Relaxed structures: ZnS

In ZnS, every S atom was replaced by O or Se. Each began in the structure of ZnS, and the atoms and the lattice relaxed within its symmetry.

ZnSe (P63mc), held on the lattice of ZnS, relaxed in HSE06:
{"group": "P6_3mc", "cell": {"a": 3.836, "c": 31.337}, "sites": [["Se", "2a", 0, 0, 0.0751], ["Se", "2a", 0, 0, 0.3748], ["Se", "2b", "1/3", "2/3", 0.175], ["Se", "2b", "1/3", "2/3", 0.4751], ["Se", "2b", "1/3", "2/3", 0.7749], ["Zn", "2a", 0, 0, 0.0002], ["Zn", "2a", 0, 0, 0.2999], ["Zn", "2b", "1/3", "2/3", 0.1], ["Zn", "2b", "1/3", "2/3", 0.4], ["Zn", "2b", "1/3", "2/3", 0.7]]}
